Relaxed structures: TaNbO5

The amount of H in TaNbO5 was varied, by putting it in place of one O atom (site 6 of 6) in cells of 28 and 14 atoms. In each cell the atoms and the lattice relaxed.

H substituting for O (site 6 of 6) in TaNbO5 (P2/m), 5% H, spin-polarized, relaxed in PBE (VASP):
{"group": "C2/m", "cell": {"a": 11.605, "b": 7.205, "c": 13.22, "beta": 115.57}, "sites": [["H", "2c", 0, 0, 0.5], ["Nb", "4i", 0.1489, 0.5, 0.1409], ["Nb", "4i", 0.151, 0, 0.1392], ["O", "2a", 0, 0, 0], ["O", "2b", 0, 0.5, 0], ["O", "2d", 0, 0.5, 0.5], ["O", "4i", 0.0715, 0, 0.2346], ["O", "4i", 0.0765, 0.5, 0.24], ["O", "4i", 0.1606, 0.5, 0.7358], ["O", "4i", 0.1611, 0, 0.7297], ["O", "8j", 0.0747, 0.2459, 0.3943], ["O", "8j", 0.1908, 0.2509, 0.1141], ["Ta", "4i", 0.0088, 0.5, 0.3588], ["Ta", "4i", 0.0102, 0, 0.3518]]}

H substituting for O (site 6 of 6) in TaNbO5 (P2/m), 10% H, relaxed in PBE (VASP):
14
Lattice="0 -3.595 0 -5.8422 0 0.0562 0.114 0 -11.7131" pbc="T T T"
O -1.488 0 -10.376
Nb -0.863 -1.797 -10.068
O -5.241 -1.797 -8.823
O -2.31 -1.797 -8.514
Ta -3.813 -1.797 -7.509
O -4.213 0 -6.919
H -2.864 -1.797 -5.828
O -1.515 0 -4.738
Ta -1.916 -1.797 -4.148
O -3.418 -1.797 -3.143
O -0.487 -1.797 -2.834
Nb -4.865 -1.797 -1.589
O -4.24 0 -1.281
O 0 -1.797 0
